Relaxed structures: Cd3ZnO4

Films of Cd3ZnO4 with (010) faces were cut to different thicknesses. Each has the bulk's composition, and bare surfaces. Indices refer to the conventional cell of the ordered crystal (C2/m). On the cubic axes of the simpler crystal in which Cd and Zn aren't told apart, (010) is of the type {110}. The in-plane lattice was held at the bulk's, and all atoms relaxed.

The (010) surface of Cd3ZnO4 (C2/m), 4.9 Å film, relaxed in PBE:
24
Lattice="5.7279 0 0 -1.9268 10.7732 0 0 0 16.2901" pbc="T T F"
O 1.353 9.228 6.064
Cd 3.376 10.005 6.077
O 2.415 3.173 6.299
Zn 4.219 2.864 6.534
Cd -0.095 7.747 6.564
Cd 2.097 5.176 6.926
O 3.717 6.823 6.94
O 4.902 1.111 6.991
O -0.198 4.211 7.06
Cd 0.901 10.748 7.63
O -1.149 9.434 7.945
Cd 0.95 2.694 8.145
Zn 2.85 8.081 8.145
O 1.121 6.727 8.345
Cd -0.928 5.413 8.66
O 2.098 1.178 9.23
O 2.725 4.277 9.3
O 1.984 9.338 9.35
Cd 5.531 0.212 9.364
Cd 0.068 8.414 9.726
Zn 3.408 2.524 9.756
O 5.213 2.215 9.991
Cd 2.325 6.156 10.213
O 4.348 6.933 10.226
